Relaxed structures: Pt3PdGeSi3

In Pt3PdGeSi3, every Pt atom was replaced by Co, Ni or Ir. Each began in the structure of Pt3PdGeSi3, and the atoms and the lattice relaxed within its symmetry.

Pt3PdGeSi3 (Pm), relaxed in revPBE (SIESTA):
{"group": "Pm", "cell": {"a": 5.752, "b": 3.62, "c": 6.149, "beta": 90.07}, "sites": [["Ge", "1a", 0.1827, 0, 0.5833], ["Pd", "1b", 0.9954, 0.5, 0.8164], ["Pt", "1a", 0.5038, 0, 0.2982], ["Pt", "1a", 0.9956, 0, 0.1867], ["Pt", "1b", 0.5118, 0.5, 0.7002], ["Si", "1a", 0.6784, 0, 0.9201], ["Si", "1b", 0.3162, 0.5, 0.0807], ["Si", "1b", 0.8161, 0.5, 0.4143]]}

Co3PdGeSi3 (Pm), relaxed in PBEsol (VASP):
{"group": "Pm", "cell": {"a": 5.284, "b": 3.154, "c": 5.993, "beta": 90.52}, "sites": [["Co", "1a", 0.0012, 0, 0.2007], ["Co", "1a", 0.5112, 0, 0.2941], ["Co", "1b", 0.5024, 0.5, 0.6994], ["Ge", "1a", 0.2026, 0, 0.5545], ["Pd", "1b", 0.9919, 0.5, 0.8134], ["Si", "1a", 0.6671, 0, 0.9393], ["Si", "1b", 0.3206, 0.5, 0.0805], ["Si", "1b", 0.803, 0.5, 0.4181]]}

Co3PdGeSi3 (Pm), relaxed in revPBE (SIESTA):
{"group": "Pm", "cell": {"a": 5.408, "b": 3.183, "c": 6.123, "beta": 90.48}, "sites": [["Co", "1a", 0.5114, 0, 0.2932], ["Co", "1a", 0.9998, 0, 0.2004], ["Co", "1b", 0.5049, 0.5, 0.6994], ["Ge", "1a", 0.2015, 0, 0.5533], ["Pd", "1b", 0.9917, 0.5, 0.8159], ["Si", "1a", 0.6658, 0, 0.9411], ["Si", "1b", 0.3218, 0.5, 0.0781], ["Si", "1b", 0.8031, 0.5, 0.4185]]}

Ni3PdGeSi3 (Pm), relaxed in PBEsol (VASP):
{"group": "Pm", "cell": {"a": 5.322, "b": 3.364, "c": 5.747, "beta": 90.35}, "sites": [["Ge", "1a", 0.194, 0, 0.5686], ["Ni", "1a", 0.0012, 0, 0.1916], ["Ni", "1a", 0.5163, 0, 0.3054], ["Ni", "1b", 0.5016, 0.5, 0.6888], ["Pd", "1b", 0.9876, 0.5, 0.8211], ["Si", "1a", 0.6652, 0, 0.9271], ["Si", "1b", 0.3242, 0.5, 0.0915], ["Si", "1b", 0.8098, 0.5, 0.4061]]}

Ni3PdGeSi3 (Pm), relaxed in revPBE (SIESTA):
{"group": "Pm", "cell": {"a": 5.497, "b": 3.316, "c": 5.958, "beta": 90.27}, "sites": [["Ge", "1a", 0.1963, 0, 0.5623], ["Ni", "1a", 0.5172, 0, 0.3028], ["Ni", "1a", 0.9982, 0, 0.1922], ["Ni", "1b", 0.5051, 0.5, 0.6917], ["Pd", "1b", 0.9871, 0.5, 0.8211], ["Si", "1a", 0.6649, 0, 0.9334], ["Si", "1b", 0.3223, 0.5, 0.0846], ["Si", "1b", 0.8089, 0.5, 0.4119]]}

Ir3PdGeSi3 (Pm), relaxed in PBEsol (VASP):
{"group": "Pm", "cell": {"a": 5.503, "b": 3.419, "c": 6.191, "beta": 90.21}, "sites": [["Ge", "1a", 0.1886, 0, 0.5722], ["Ir", "1a", 0.5035, 0, 0.2916], ["Ir", "1a", 0.9996, 0, 0.201], ["Ir", "1b", 0.5062, 0.5, 0.704], ["Pd", "1b", 0.9973, 0.5, 0.8102], ["Si", "1a", 0.6737, 0, 0.9302], ["Si", "1b", 0.3235, 0.5, 0.0721], ["Si", "1b", 0.8076, 0.5, 0.4187]]}

Ir3PdGeSi3 (Pm), relaxed in r2SCAN (VASP):
{"group": "Pm", "cell": {"a": 5.528, "b": 3.436, "c": 6.213, "beta": 90.31}, "sites": [["Ge", "1a", 0.1899, 0, 0.5716], ["Ir", "1a", 0.5, 0, 0.2897], ["Ir", "1a", 0.9957, 0, 0.2036], ["Ir", "1b", 0.5093, 0.5, 0.7053], ["Pd", "1b", 0.0012, 0.5, 0.8091], ["Si", "1a", 0.6723, 0, 0.9308], ["Si", "1b", 0.3254, 0.5, 0.0718], ["Si", "1b", 0.8063, 0.5, 0.4181]]}

Ir3PdGeSi3 (Pm), relaxed in revPBE (SIESTA):
{"group": "Pm", "cell": {"a": 5.599, "b": 3.466, "c": 6.294, "beta": 90.16}, "sites": [["Ge", "1a", 0.1895, 0, 0.5725], ["Ir", "1a", 0.5013, 0, 0.2891], ["Ir", "1a", 0.9964, 0, 0.2024], ["Ir", "1b", 0.5103, 0.5, 0.7036], ["Pd", "1b", 0.9992, 0.5, 0.8138], ["Si", "1a", 0.6729, 0, 0.9301], ["Si", "1b", 0.3249, 0.5, 0.0723], ["Si", "1b", 0.8056, 0.5, 0.4162]]}

Co3PdGeSi3 (Pm), held on the lattice of Pt3PdGeSi3, relaxed in PBEsol (VASP):
{"group": "Pm", "cell": {"a": 5.62, "b": 3.588, "c": 6.003, "beta": 90.09}, "sites": [["Co", "1a", 0.503, 0, 0.285], ["Co", "1a", 0.983, 0, 0.2156], ["Co", "1b", 0.5082, 0.5, 0.7037], ["Ge", "1a", 0.212, 0, 0.5706], ["Pd", "1b", 0.9977, 0.5, 0.816], ["Si", "1a", 0.6725, 0, 0.9281], ["Si", "1b", 0.3352, 0.5, 0.0797], ["Si", "1b", 0.7884, 0.5, 0.4014]]}

Co3PdGeSi3 (Pm), held on the lattice of Pt3PdGeSi3, relaxed in revPBE (SIESTA):
{"group": "Pm", "cell": {"a": 5.752, "b": 3.62, "c": 6.149, "beta": 90.06}, "sites": [["Co", "1a", 0.5029, 0, 0.2829], ["Co", "1a", 0.9764, 0, 0.2175], ["Co", "1b", 0.5119, 0.5, 0.7026], ["Ge", "1a", 0.21, 0, 0.5682], ["Pd", "1b", 0.9995, 0.5, 0.8239], ["Si", "1a", 0.6715, 0, 0.9283], ["Si", "1b", 0.3417, 0.5, 0.0763], ["Si", "1b", 0.7861, 0.5, 0.4001]]}
